Relaxed structures: In2TeS

Shear strain was applied to In2TeS between [100] and [010]. The strain is the decrease of the right angle between them, in hundredths of a radian. Indices refer to the conventional cell of the ordered crystal (Fmmm). On the tetragonal axes of the simpler crystal in which S and Te aren't told apart, [010] is of the type <110> and [100] is of the type <001>. Only the atoms relaxed in the strained cells.

In2TeS (Fmmm), unstable to distortion according to a learned potential, relaxed in LDA (Quantum ESPRESSO):
{"group": "Fmmm", "cell": {"a": 6.845, "b": 11.145, "c": 11.147}, "sites": [["In", "8f", 0.25, 0.25, 0.25], ["In", "8g", 0.2344, 0, 0.5], ["S", "8i", 0, 0, 0.3288], ["Te", "8h", 0, 0.19, 0]]}

In2TeS (Fmmm), unstable to distortion according to a learned potential, relaxed in PBE (SIESTA):
{"group": "Fmmm", "cell": {"a": 7.069, "b": 11.789, "c": 11.95}, "sites": [["In", "8f", 0.25, 0.25, 0.25], ["In", "8g", 0.2344, 0, 0.5], ["S", "8i", 0, 0, 0.3383], ["Te", "8h", 0, 0.1832, 0]]}

In2TeS (Fmmm), +1.2% shear strain between [100] and [010], relaxed in LDA (Quantum ESPRESSO):
{"group": "C2/m", "cell": {"a": 6.846, "b": 11.145, "c": 6.505, "beta": 121.06}, "sites": [["In", "4h", 0, 0.2517, 0.5], ["In", "4i", 0.2367, 0.5, 0.005], ["S", "4g", 0, 0.3287, 0], ["Te", "4i", 0.1909, 0, 0.3797]]}

In2TeS (Fmmm), +1.2% shear strain between [100] and [010], relaxed in PBE (SIESTA):
{"group": "C2/m", "cell": {"a": 7.07, "b": 11.953, "c": 6.836, "beta": 120.44}, "sites": [["In", "4h", 0, 0.2514, 0.5], ["In", "4i", 0.2353, 0.5, 0.002], ["S", "4g", 0, 0.3383, 0], ["Te", "4i", 0.1814, 0, 0.3664]]}

In2TeS (Fmmm), +2.4% shear strain between [100] and [010], relaxed in LDA (Quantum ESPRESSO):
{"group": "C2/m", "cell": {"a": 6.846, "b": 11.145, "c": 6.47, "beta": 120.56}, "sites": [["In", "4h", 0, 0.2534, 0.5], ["In", "4i", 0.2388, 0.5, 0.0098], ["S", "4g", 0, 0.3287, 0], ["Te", "4i", 0.1916, 0, 0.3795]]}

In2TeS (Fmmm), +2.4% shear strain between [100] and [010], relaxed in PBE (SIESTA):
{"group": "C2/m", "cell": {"a": 7.07, "b": 11.953, "c": 6.8, "beta": 119.94}, "sites": [["In", "4h", 0, 0.254, 0.5], ["In", "4i", 0.2369, 0.5, 0.0053], ["S", "4g", 0, 0.3384, 0], ["Te", "4i", 0.181, 0, 0.3663]]}

In2TeS (Fmmm), +3.6% shear strain between [100] and [010], relaxed in LDA (Quantum ESPRESSO):
{"group": "C2/m", "cell": {"a": 6.847, "b": 11.145, "c": 6.435, "beta": 120.06}, "sites": [["In", "4h", 0, 0.2552, 0.5], ["In", "4i", 0.2412, 0.5, 0.0154], ["S", "4g", 0, 0.3287, 0], ["Te", "4i", 0.1929, 0, 0.3793]]}

In2TeS (Fmmm), +3.6% shear strain between [100] and [010], relaxed in PBE (SIESTA):
{"group": "C2/m", "cell": {"a": 7.071, "b": 11.953, "c": 6.764, "beta": 119.43}, "sites": [["In", "4h", 0, 0.2579, 0.5], ["In", "4i", 0.2386, 0.5, 0.0092], ["S", "4g", 0, 0.3384, 0], ["Te", "4i", 0.1813, 0, 0.3661]]}
